C2H4Bi4 (Cc)

This crystal was derived from C2H4N4 (Cc) by replacing N by Bi.

Structure relaxed by rVV10 in our DFT code. Also run on that structure: the hybrid HSE06+D3(BJ) (our DFT code). Relaxed separately: the machine-learned potential PET-MAD-S 1.6+D3(BJ).

Computing times, on virtual CPUs of a shared AMD EPYC server
Method | k-points | One run
rVV10 (our DFT code) | 4×4×2 | 50 s on 1 CPU
MGGAC (VASP) | 4×4×2 | not given
r2SCAN+D3(BJ) (VASP) | 4×4×2 | not given
B3LYP (VASP) | 2×2×1 | not given
HSE06+D3(BJ) (our DFT code) | 3×3×2 | 91 s on 2 CPUs
PET-MAD-S 1.6+D3(BJ) | n/a | under 1 s on 1 CPU
One run is the wall time to compute the 20-atom cell from scratch, at fixed geometry with those k-points, plus any analysis of its bands, orbitals and charges, which differs between methods. Semilocal runs correct the energies, forces and stresses of HSE06+D3(BJ) (our DFT code) for a coarse k-mesh, and a single run's time leaves them out.

An atom moved by 3.3 Å as the cell relaxed, so its bonds may not be those that it was built with. The cell's proportions changed by 34% as it relaxed. A machine-learned potential finds that this structure, once disturbed, distorts and gains at least 10 meV per atom. Spin-orbit coupling is left out of the properties listed below, though the crystal holds Bi. The formation energy's elemental references include diamond-cubic C. The HSE06+D3(BJ) k-mesh is coarse, which can put its gap about 0.05 eV off.

Monoclinic, Cc (No. 9), with a = 5.312 Å, b = 16.528 Å, c = 9.714 Å, β = 93.8°
H 4a (0.355, 0.2858, 0.407), 4a (0.159, 0.2012, 0.993), 4a (0.052, 0.1334, 0.860), 4a (0.431, 0.1643, 0.226)
C 4a (0.378, 0.6141, 0.057), 4a (0.491, 0.3317, 0.449)
Bi 4a (0.163, 0.0161, 0.144), 4a (0.308, 0.3765, 0.028), 4a (0.263, 0.7017, 0.228), 4a (0.062, 0.4621, 0.434)

Band gap (eV): rVV10 gives 0.47, HSE06+D3(BJ) gives 0.90
Formation energy (eV/atom): rVV10 gives 0.275, PET-MAD-S 1.6+D3(BJ) gives 0.296
Volume per atom (Å³): rVV10 gives 21.28, PET-MAD-S 1.6+D3(BJ) gives 20.76
Harmonic-mean electron mass (m_e): rVV10 gives 0.522, HSE06+D3(BJ) gives 0.447

In rVV10 the gap is indirect; the valence edge is mainly Bi p; the conduction edge is mainly Bi p. The hybrid B3LYP in the program VASP disagrees on the band gap, giving 1.43 eV.

At 0 K, rVV10 finds almost no stiffness against one strain. In rVV10 it is unstable against its elements.